Relaxed structures: Ga2NAs

One point defect at a time was put into Ga2NAs: N vacancy; Ga vacancy (4-fold site); As vacancy. The perfect cell has 28 atoms. Its lattice was held, and the atoms relaxed.

A neutral N vacancy in Ga2NAs (R3m), 28-atom cell, relaxed in r2SCAN (VASP):
{"group": "R3", "cell": {"a": 9.511, "c": 17.99}, "sites": [["As", "3a", 0, 0, 0.3328], ["As", "9b", 0.0562, 0.2475, 0.9984], ["As", "9b", 0.1758, 0.7023, 0.339], ["Ga", "3a", 0, 0, 0.1956], ["Ga", "3a", 0, 0, 0.8201], ["Ga", "9b", 0.0554, 0.2687, 0.8604], ["Ga", "9b", 0.0587, 0.2454, 0.3943], ["Ga", "9b", 0.1434, 0.7199, 0.7258], ["Ga", "9b", 0.1451, 0.7103, 0.2003], ["N", "9b", 0.0356, 0.2247, 0.5018], ["N", "9b", 0.1461, 0.703, 0.8342]]}

A neutral N vacancy in Ga2NAs (R3m), 28-atom cell, relaxed in PBEsol (VASP):
{"group": "R3", "cell": {"a": 9.461, "c": 18.063}, "sites": [["As", "3a", 0, 0, 0.6675], ["As", "9b", 0.0341, 0.8456, 0.3274], ["As", "9b", 0.1407, 0.4189, 0.669], ["Ga", "3a", 0, 0, 0.1838], ["Ga", "3a", 0, 0, 0.8044], ["Ga", "9b", 0.0431, 0.8108, 0.4664], ["Ga", "9b", 0.0515, 0.809, 0.9399], ["Ga", "9b", 0.12, 0.398, 0.807], ["Ga", "9b", 0.1478, 0.4206, 0.2713], ["N", "9b", 0.0355, 0.8121, 0.8321], ["N", "9b", 0.1441, 0.4419, 0.1645]]}

A neutral Ga vacancy (4-fold site) in Ga2NAs (R3m), 28-atom cell, relaxed in r2SCAN (VASP):
{"group": "R3", "cell": {"a": 9.511, "c": 17.99}, "sites": [["As", "3a", 0, 0, 0.3378], ["As", "9b", 0.0606, 0.2483, 0.004], ["As", "9b", 0.1804, 0.6984, 0.3377], ["Ga", "3a", 0, 0, 0.2006], ["Ga", "9b", 0.0411, 0.2224, 0.8671], ["Ga", "9b", 0.0662, 0.2529, 0.3957], ["Ga", "9b", 0.1429, 0.715, 0.2016], ["Ga", "9b", 0.1455, 0.7263, 0.7302], ["N", "3a", 0, 0, 0.8457], ["N", "9b", 0.0556, 0.2445, 0.5034], ["N", "9b", 0.1411, 0.7142, 0.8384]]}

A neutral Ga vacancy (4-fold site) in Ga2NAs (R3m), 28-atom cell, relaxed in PBEsol (VASP):
{"group": "R3", "cell": {"a": 9.461, "c": 18.063}, "sites": [["As", "3a", 0, 0, 0.6625], ["As", "9b", 0.0305, 0.8487, 0.3289], ["As", "9b", 0.1447, 0.4169, 0.6635], ["Ga", "3a", 0, 0, 0.7999], ["Ga", "9b", 0.0495, 0.8103, 0.465], ["Ga", "9b", 0.0592, 0.8125, 0.9358], ["Ga", "9b", 0.1479, 0.4131, 0.2698], ["Ga", "9b", 0.1521, 0.4435, 0.8005], ["N", "3a", 0, 0, 0.155], ["N", "9b", 0.0478, 0.8083, 0.8282], ["N", "9b", 0.1442, 0.4221, 0.1628]]}
